Crystal record: Ba2MnSi3 (Fmmm)

This crystal was modelled from Ba2CuSi3 (Fmmm) by replacing Cu by Mn.

Structure relaxed by r2SCAN in a DFT program. Relaxed separately: the hybrid HSE06 and PBEsol.

Computing times, on virtual CPUs of a shared AMD EPYC server
Method | k-points | One run
r2SCAN | 6×6×6 | 80 s on 4 CPUs
PBEsol | 6×6×6 | 3.2 min on 1 CPU
r2SCAN+rVV10 | 6×6×6 | 65 s on 2 CPUs
HSE06 | 6×6×6 | 78 s on 16 CPUs
PBEsol+DMFT (w2dynamics) | 6×6×6 | not given
One run is the wall time to compute the 12-atom cell from scratch, at fixed geometry with those k-points, plus any analysis of its bands, orbitals and charges, which differs between methods. DMFT's k-points and times are for primitive cells, which can have fewer atoms, and one run covers its bands and all the iterations of its loop.

r2SCAN tends to overstate a metal's moments. The formation energy's elemental references include antiferromagnetic fcc Mn. HSE06 tends to make a metal's bands too wide and its moments too large, so a GGA is often nearer to measurement. The density of states is a broadened average over interpolated bands, and can be 20% or more from the value at the Fermi level itself. Bulk Ba2MnSi3 was computed with parallel spins. At its relaxed geometry under PBEsol, the lower of two antiparallel starts ends within 15 meV per magnetic atom, so the true order is left open.

The crystal is orthorhombic (Fmmm). Its primitive cell in POSCAR format:
Ba2MnSi3
1.0
0 5.0873 7.3846
4.256 0 7.3846
4.256 5.0873 0
Si Mn Ba
6 2 4
Direct
0.163 0.163 0.837
0.837 0.837 0.163
0.1649 0.6719 0.8351
0.8351 0.3281 0.1649
0.6719 0.1649 0.3281
0.3281 0.8351 0.6719
0.3336 0.3336 0.6664
0.6664 0.6664 0.3336
0.25 0.25 0.25
0.75 0.75 0.75
0.2434 0.7566 0.2434
0.7566 0.2434 0.7566

At 0 K, the machine-learned potential SevenNet-0 finds no imaginary vibration in a supercell of 24 atoms.

Property | r2SCAN | HSE06 | PBEsol
Formation energy (eV/atom) | −0.413 | −0.369 | −0.285
Spin moment per atom (μB) | 0.70 | 0.70 | 0.63
Volume per atom (Å³) | 26.65 | 26.92 | 25.05
Density of states within 0.4 eV of E_F (states/eV per atom) | 0.45 | 0.33 | 0.61

It has no band gap in r2SCAN, and the states at the Fermi level are mainly Si p, Ba d and Mn d. It has none in HSE06 either. Dynamical mean-field theory (PBEsol+DMFT in w2dynamics; U = 6 eV and J = 0.76 eV on Mn d) describes the paramagnet at 600 K. Such results depend on U and J. The paramagnet is a metal whose carriers scatter strongly off the large moments of Mn, so no mass enhancement is given. It has unscreened d moments of up to 3.6 μB.